Computed properties of MgSnN2 (Cm)

MgSnN2 was modelled from MgGeN2 (Cm) by replacing Ge by Sn.

r2SCAN: meta-GGA DFT (our DFT code), gave the structure
HSE06: hybrid DFT (VASP), at the r2SCAN geometry
PBEsol: plane-wave DFT (our DFT code), relaxed for itself

Computing times, on virtual CPUs of a shared AMD EPYC server
Method | k-points | One run
r2SCAN (our DFT code) | 9×9×5 | 2 min on 1 CPU
PBEsol (our DFT code) | 9×9×5 | 57 s on 1 CPU
r2SCAN (our DFT code, second run) | 9×9×5 | 59 s on 1 CPU
r2SCAN0 (our DFT code) | 5×5×3 | 2.3 min on 1 CPU
HSE06 (VASP) | 5×5×3 | not given
One run is the wall time to compute the 8-atom cell from scratch, at fixed geometry with those k-points, plus any analysis of its bands, orbitals and charges, which differs between methods.

data_MgSnN2
_symmetry_space_group_name_H-M 'Cm'
_symmetry_Int_Tables_number 8
_cell_length_a 11.282
_cell_length_b 3.401
_cell_length_c 5.925
_cell_angle_alpha 90
_cell_angle_beta 100.1
_cell_angle_gamma 90
loop_
_atom_site_label
_atom_site_fract_x
_atom_site_fract_y
_atom_site_fract_z
N1 0.1878 0 0.0687
N2 0.4374 0 0.819
N3 0.6843 0 0.5648
N4 0.9345 0 0.3185
Mg1 0.9965 0 0.996
Mg2 0.2529 0 0.7572
Sn1 0.4989 0 0.5212
Sn2 0.7441 0 0.2545

Property | r2SCAN | HSE06 | PBEsol
Band gap (eV) | 0.94 | 1.68 | 0.51
Formation energy (eV/atom) | −0.437 | n/a | −0.379
Volume per atom (Å³) | 13.99 | n/a | 14.00
Bulk modulus (GPa) | n/a | n/a | 126
Harmonic-mean electron mass (m_e) | 0.148 | n/a | 0.109
Shear modulus (GPa) | n/a | n/a | 58

In r2SCAN the gap is nearly direct; the valence edge is mainly N p. r2SCAN0 typically makes a semiconductor's gap 0.7 eV too wide. The hybrid r2SCAN0 in our DFT code disagrees on the band gap, giving 2.61 eV. VdW-DF2 in the program VASP disagrees on the volume per atom, giving 15.01 Å³.

A sample of this composition has been made, with a cell that fits Fm-3m (quoted by Dumre et al., 2021).

At 0 K, r2SCAN finds no imaginary vibration at the zone centre.